Computed properties of Pt2PdMn3 (P3m1)

Pt2PdMn3 was built from Pt2PdNi3 (P3m1; itself made from Pt by substitution) by replacing Ni by Mn.

Method
Structure relaxed by r2SCAN in our DFT code. Relaxed separately: the hybrid HSE06 (our DFT code) and PBEsol (our DFT code).

Computing times, on virtual CPUs of a shared AMD EPYC server
Method | k-points | One run
r2SCAN (our DFT code) | 16×16×3 | 3.8 min on 1 CPU
PBEsol (our DFT code) | 16×16×3 | 2 min on 1 CPU
rMS-RPBEl (VASP) | 16×16×3 | not given
r2SCAN+rVV10 (our DFT code) | 16×16×3 | 3.3 min on 2 CPUs
HSE06 (our DFT code) | 13×13×3 | 97 s on 12 CPUs
HSE12 (our DFT code) | 13×13×3 | 91 s on 12 CPUs
PBEsol+DMFT (w2dynamics) | 20×20×4 | not given
One run is the wall time to compute the 6-atom cell from scratch, at fixed geometry with those k-points, plus any analysis of its bands, orbitals and charges, which differs between methods. DMFT's k-points and times are for primitive cells, which can have fewer atoms, and one run covers its bands and all the iterations of its loop.

r2SCAN tends to overstate a metal's moments. The formation energy's elemental references include antiferromagnetic fcc Mn. HSE06 tends to make a metal's bands too wide and its moments too large, so a GGA is often nearer to measurement. Bulk Pt2PdMn3 was computed with parallel spins. At its relaxed geometry under PBEsol, the lower of two antiparallel starts ends about 220 meV per magnetic atom lower, so the moment, gap and stability given are not the ground state's. That test may not hold for r2SCAN, which finds much larger moments.

Properties
Property | r2SCAN | HSE06 | PBEsol
Formation energy (eV/atom) | −0.247 | −0.319 | 0.058
Spin moment per atom (μB) | 2.15 | 2.29 | 1.61
Volume per atom (Å³) | 15.25 | 15.93 | 13.84
Bulk modulus (GPa) | 132 | n/a | 164

It has no band gap in r2SCAN, and the states at the Fermi level are mainly Mn d and Pt d. It has none in HSE06 or HSE12 either. Dynamical mean-field theory (PBEsol+DMFT in w2dynamics; U = 6 eV and J = 0.76 eV on Mn d; U = 5.1 eV and J = 0.7 eV on Pd d) describes the paramagnet at 600 K. Such results depend on U and J. The paramagnet is a bad metal, in which d electrons of Mn scatter too strongly to form quasiparticles, so it has no mass enhancement. It has unscreened d moments of up to 3.9 μB.

Stability
At 0 K, PBEsol finds no imaginary vibration at the zone centre, though the machine-learned potential SevenNet-l3i5 finds a vibration that is very soft or unstable.

Structure
data_Pt2PdMn3
_symmetry_space_group_name_H-M 'P3m1'
_symmetry_Int_Tables_number 156
_cell_length_a 2.836
_cell_length_b 2.836
_cell_length_c 13.133
_cell_angle_alpha 90
_cell_angle_beta 90
_cell_angle_gamma 120
loop_
_atom_site_label
_atom_site_fract_x
_atom_site_fract_y
_atom_site_fract_z
Mn1 0.3333 0.6667 0.1643
Mn2 0.3333 0.6667 0.6648
Mn3 0.6667 0.3333 0.8403
Pd1 0 0 0.003
Pt1 0.6667 0.3333 0.3224
Pt2 0 0 0.5051